Relaxed structures from a DFT study of InGaZnO4 (R3m) with Ge on 11.1% of the In sites (1.4×10²¹ cm⁻³); crystal with Ga and Zn in separate layers, periodic array of neutral dopants, at the undoped r2SCAN lattice

They can include metastable forms, forms that only their symmetry keeps from distorting, and reference structures, such as a clean host or a free molecule. Many lattices were held, and may come from another functional.

A doped cell (9 Ga, 1 Ge, 8 In, 36 O and 9 Zn atoms), relaxed in r2SCAN on the undoped crystal's lattice:
63
Lattice="-4.966 8.6013 0 9.932 0 0 4.966 -0.9557 -8.5883" pbc="T T T"
O 11.588 0.98 -8.058
O 4.926 6.687 -8.076
O 8.317 6.687 -8.077
O 4.963 0.932 -8.031
O 8.279 0.931 -8.031
O 3.306 3.829 -8.04
O 6.621 3.828 -8.037
O 9.937 3.829 -8.04
O 1.656 6.707 -7.989
O 6.622 7.638 -6.232
Ga 4.959 0.946 -6.054
Ga 8.283 0.946 -6.054
Ga 11.588 0.932 -6.086
O 6.621 1.911 -6.062
Ga 3.307 3.826 -6.063
Ga 6.621 3.831 -6.057
Ga 9.936 3.826 -6.063
O 1.655 4.778 -6.076
Ga 4.983 6.702 -6.09
Ga 8.259 6.702 -6.091
O 3.295 1.903 -6.037
O 9.948 1.903 -6.038
O 4.964 4.802 -6.038
O 8.278 4.802 -6.038
Ga 1.655 6.688 -6.039
O -0.022 7.632 -6.002
O 3.333 7.632 -6
O 11.587 0.73 -4.084
O 4.956 0.953 -4.078
O 8.287 0.954 -4.078
O -0.001 3.821 -4.106
O 3.312 3.821 -4.105
O 6.621 3.836 -4.083
O 1.655 6.689 -4.092
O 5.167 6.799 -4.074
O 8.075 6.799 -4.074
In 3.295 1.892 -3.054
In 9.948 1.892 -3.055
In 4.98 4.802 -3.051
In 8.263 4.802 -3.053
In -0.027 7.645 -3.053
In 3.336 7.646 -3.052
In 6.621 1.912 -3.004
In 1.655 4.773 -3.039
Ge 6.621 7.641 -3.045
O 3.111 -0.111 -2.043
O 10.132 -0.11 -2.043
O 6.621 -0.015 -1.979
O 1.655 2.838 -1.993
O 4.949 2.877 -1.983
O 8.294 2.877 -1.983
O -0.024 5.744 -2.01
O 3.334 5.745 -2.01
O 6.622 5.961 -2.023
Zn -1.687 8.587 -0.051
Zn 6.621 0 -0.004
Zn -1.649 2.87 -0.017
Zn 1.655 2.858 -0.003
Zn 4.96 2.87 -0.016
Zn -0.006 5.734 -0.032
Zn 3.317 5.734 -0.033
Zn -3.311 5.769 -0.015
Zn -4.933 8.587 -0.049
